Relaxed structures: FeNiCdZn

Biaxial strain was applied to FeNiCdZn in the (001) plane. Positive strain is tensile. Indices refer to the conventional cell of the ordered crystal (Pmm2). The atoms and the rest of the lattice relaxed, so that the only stress is the imposed one.

FeNiCdZn (Pmm2), -2.4% biaxial strain in the (001) plane, spin-polarized, relaxed in PBE (VASP):
{"group": "Pmm2", "cell": {"a": 2.688, "b": 4.268, "c": 4.926}, "sites": [["Cd", "1c", 0.5, 0, 0.8307], ["Fe", "1d", 0.5, 0.5, 0.4736], ["Ni", "1b", 0, 0.5, 0.0328], ["Zn", "1a", 0, 0, 0.3295]]}

FeNiCdZn (Pmm2), -1.2% biaxial strain in the (001) plane, spin-polarized, relaxed in PBE (VASP):
{"group": "Pmm2", "cell": {"a": 2.721, "b": 4.32, "c": 4.85}, "sites": [["Cd", "1c", 0.5, 0, 0.8343], ["Fe", "1d", 0.5, 0.5, 0.4728], ["Ni", "1b", 0, 0.5, 0.0264], ["Zn", "1a", 0, 0, 0.3331]]}

FeNiCdZn (Pmm2), +1.2% biaxial strain in the (001) plane, spin-polarized, relaxed in PBE (VASP):
{"group": "Pmm2", "cell": {"a": 2.788, "b": 4.425, "c": 4.715}, "sites": [["Cd", "1c", 0.5, 0, 0.8422], ["Fe", "1d", 0.5, 0.5, 0.4698], ["Ni", "1b", 0, 0.5, 0.0135], ["Zn", "1a", 0, 0, 0.3411]]}

FeNiCdZn (Pmm2), +2.4% biaxial strain in the (001) plane, spin-polarized, relaxed in PBE (VASP):
{"group": "Pmm2", "cell": {"a": 2.821, "b": 4.478, "c": 4.654}, "sites": [["Cd", "1c", 0.5, 0, 0.8463], ["Fe", "1d", 0.5, 0.5, 0.4677], ["Ni", "1b", 0, 0.5, 0.0077], ["Zn", "1a", 0, 0, 0.345]]}

FeNiCdZn (Pmm2), +2.4% biaxial strain in the (001) plane, other dimensions held, spin-polarized, relaxed in PBE (VASP):
{"group": "Pmm2", "cell": {"a": 2.821, "b": 4.478, "c": 4.779}, "sites": [["Cd", "1c", 0.5, 0, 0.8419], ["Fe", "1d", 0.5, 0.5, 0.4665], ["Ni", "1b", 0, 0.5, 0.0176], ["Zn", "1a", 0, 0, 0.3406]]}
